Relaxed structures: CuAsS

Biaxial strain was applied to CuAsS in the (001) plane. Positive strain is tensile. The atoms and the rest of the lattice relaxed, so that the only stress is the imposed one.

CuAsS (Pnma), +0.75% biaxial strain in the (001) plane, relaxed in PBEsol (VASP):
{"group": "Pnma", "cell": {"a": 11.347, "b": 3.786, "c": 5.319}, "sites": [["As", "4c", 0.0143, 0.75, 0.6529], ["Cu", "4c", 0.1756, 0.75, 0.9372], ["S", "4c", 0.1692, 0.25, 0.1705]]}

CuAsS (Pnma), +1.5% biaxial strain in the (001) plane, relaxed in PBEsol (VASP):
{"group": "Pnma", "cell": {"a": 11.431, "b": 3.815, "c": 5.27}, "sites": [["As", "4c", 0.0139, 0.75, 0.6536], ["Cu", "4c", 0.1757, 0.75, 0.9375], ["S", "4c", 0.1691, 0.25, 0.1701]]}

CuAsS (Pnma), +2.25% biaxial strain in the (001) plane, relaxed in PBEsol (VASP):
{"group": "Pnma", "cell": {"a": 11.516, "b": 3.843, "c": 5.22}, "sites": [["As", "4c", 0.0134, 0.75, 0.6542], ["Cu", "4c", 0.1759, 0.75, 0.9378], ["S", "4c", 0.1689, 0.25, 0.1696]]}

CuAsS (Pnma), +2.25% biaxial strain in the (001) plane, other dimensions held, relaxed in PBEsol (VASP):
{"group": "Pnma", "cell": {"a": 11.516, "b": 3.843, "c": 5.367}, "sites": [["As", "4c", 0.013, 0.75, 0.6532], ["Cu", "4c", 0.1756, 0.75, 0.9359], ["S", "4c", 0.1691, 0.25, 0.1695]]}
